Relaxed structures: TiC

The amount of N in TiC was varied, by putting it in place of one C atom in cells of 32, 16 and 8 atoms. In each cell the atoms and the lattice relaxed.

N substituting for C in TiC (F-43m), 6.25% N, relaxed in PBEsol (Quantum ESPRESSO):
{"group": "I-43m", "cell": {"a": 9.347}, "sites": [["C", "6b", 0, 0, 0.5], ["C", "24g", 0.001, 0.2485, 0.7515], ["N", "2a", 0, 0, 0], ["Ti", "8c", 0.1233, 0.1233, 0.8767], ["Ti", "24g", 0.1248, 0.3748, 0.6252]]}

N substituting for C in TiC (F-43m), 12.5% N, relaxed in PBEsol (Quantum ESPRESSO):
{"group": "F-43m", "cell": {"a": 9.326}, "sites": [["C", "4b", 0, 0, 0.5], ["C", "24g", 0.0018, 0.25, 0.25], ["N", "4a", 0, 0, 0], ["Ti", "16e", 0.124, 0.124, 0.124], ["Ti", "16e", 0.1246, 0.1246, 0.6246]]}

N substituting for C in TiC (F-43m), 25% N, spin-polarized, relaxed in PBEsol (Quantum ESPRESSO):
{"group": "P-43m", "cell": {"a": 4.644}, "sites": [["C", "3c", 0, 0.5, 0.5], ["N", "1a", 0, 0, 0], ["Ti", "4e", 0.2469, 0.2469, 0.2469]]}
